Relaxed structures: WO3

Hydrostatic pressure was applied to WO3. The atoms and the lattice relaxed at each pressure.

WO3 (Pbcn), relaxed in r2SCAN+SOC:
{"group": "Pbcn", "cell": {"a": 7.462, "b": 7.709, "c": 7.469}, "sites": [["O", "8d", 0.0034, 0.2186, 0.5366], ["O", "8d", 0.2124, 0.2438, 0.2548], ["O", "8d", 0.2205, 0.495, 0.0037], ["W", "8d", 0.2321, 0.2188, 0.0142]]}

WO3 (Pbcn), at 4 GPa, relaxed in HSE06:
{"group": "Pbcn", "cell": {"a": 7.291, "b": 7.621, "c": 7.402}, "sites": [["O", "8d", 0.0031, 0.2089, 0.5431], ["O", "8d", 0.2058, 0.2408, 0.2569], ["O", "8d", 0.2088, 0.4935, 0.0062], ["W", "8d", 0.2364, 0.2167, 0.0181]]}

WO3 (Pbcn), at 4 GPa, relaxed in PBEsol:
{"group": "Pbcn", "cell": {"a": 7.254, "b": 7.56, "c": 7.373}, "sites": [["O", "8d", 0.0042, 0.2027, 0.5516], ["O", "8d", 0.1976, 0.2389, 0.2562], ["O", "8d", 0.2013, 0.492, 0.0034], ["W", "8d", 0.237, 0.2186, 0.0142]]}

WO3 (Pbcn), at 4 GPa, relaxed in r2SCAN:
{"group": "Pbcn", "cell": {"a": 7.248, "b": 7.579, "c": 7.375}, "sites": [["O", "8d", 0.0038, 0.2005, 0.5508], ["O", "8d", 0.1983, 0.2381, 0.2564], ["O", "8d", 0.1992, 0.4926, 0.0043], ["W", "8d", 0.2365, 0.2165, 0.0154]]}

WO3 (Pbcn), at 4 GPa, relaxed in r2SCAN+SOC:
{"group": "Pbcn", "cell": {"a": 7.243, "b": 7.586, "c": 7.364}, "sites": [["O", "8d", 0.0038, 0.2009, 0.551], ["O", "8d", 0.1982, 0.2382, 0.2564], ["O", "8d", 0.1994, 0.4925, 0.0044], ["W", "8d", 0.2369, 0.2161, 0.0149]]}

WO3 (Pbcn), at 8 GPa, relaxed in HSE06:
{"group": "Pbcn", "cell": {"a": 7.187, "b": 7.497, "c": 7.276}, "sites": [["O", "8d", 0.0051, 0.1967, 0.5542], ["O", "8d", 0.1953, 0.2371, 0.2555], ["O", "8d", 0.1958, 0.4919, 0.0025], ["W", "8d", 0.2342, 0.2154, 0.0113]]}

WO3 (Pbcn), at 8 GPa, relaxed in PBEsol:
{"group": "Pbcn", "cell": {"a": 7.136, "b": 7.453, "c": 7.256}, "sites": [["O", "8d", 0.0058, 0.1919, 0.5613], ["O", "8d", 0.1885, 0.2347, 0.2553], ["O", "8d", 0.1894, 0.4904, 0.001], ["W", "8d", 0.2365, 0.217, 0.0091]]}

WO3 (Pbcn), at 8 GPa, relaxed in r2SCAN:
{"group": "Pbcn", "cell": {"a": 7.15, "b": 7.475, "c": 7.267}, "sites": [["O", "8d", 0.0055, 0.1917, 0.5592], ["O", "8d", 0.1897, 0.4911, 0.0018], ["O", "8d", 0.1905, 0.2348, 0.2556], ["W", "8d", 0.2353, 0.2154, 0.0105]]}

WO3 (Pbcn), at 8 GPa, relaxed in r2SCAN+SOC:
{"group": "Pbcn", "cell": {"a": 7.146, "b": 7.47, "c": 7.263}, "sites": [["O", "8d", 0.0055, 0.1916, 0.5593], ["O", "8d", 0.1895, 0.4911, 0.0018], ["O", "8d", 0.1904, 0.2348, 0.2556], ["W", "8d", 0.2353, 0.2154, 0.0104]]}

WO3 (Pbcn), at 12 GPa, relaxed in HSE06:
{"group": "Pbcn", "cell": {"a": 7.096, "b": 7.398, "c": 7.198}, "sites": [["O", "8d", 0.0065, 0.1894, 0.5608], ["O", "8d", 0.1879, 0.4906, 0.0009], ["O", "8d", 0.1891, 0.2339, 0.2553], ["W", "8d", 0.2335, 0.2149, 0.0089]]}

WO3 (Pbcn), at 12 GPa, relaxed in PBEsol:
{"group": "Pbcn", "cell": {"a": 7.032, "b": 7.376, "c": 7.19}, "sites": [["O", "8d", 0.0063, 0.186, 0.5668], ["O", "8d", 0.182, 0.4891, 0.0004], ["O", "8d", 0.1831, 0.2314, 0.2553], ["W", "8d", 0.2384, 0.2164, 0.008]]}

WO3 (Pbcn), at 12 GPa, relaxed in r2SCAN:
{"group": "Pbcn", "cell": {"a": 7.07, "b": 7.385, "c": 7.196}, "sites": [["O", "8d", 0.0068, 0.186, 0.5646], ["O", "8d", 0.1833, 0.4899, 0.0004], ["O", "8d", 0.1855, 0.2319, 0.2555], ["W", "8d", 0.2346, 0.215, 0.0084]]}

WO3 (Pbcn), at 12 GPa, relaxed in r2SCAN+SOC:
{"group": "Pbcn", "cell": {"a": 7.07, "b": 7.381, "c": 7.196}, "sites": [["O", "8d", 0.0067, 0.1861, 0.5644], ["O", "8d", 0.1834, 0.49, 0.0003], ["O", "8d", 0.1857, 0.2321, 0.2554], ["W", "8d", 0.2347, 0.2152, 0.0083]]}
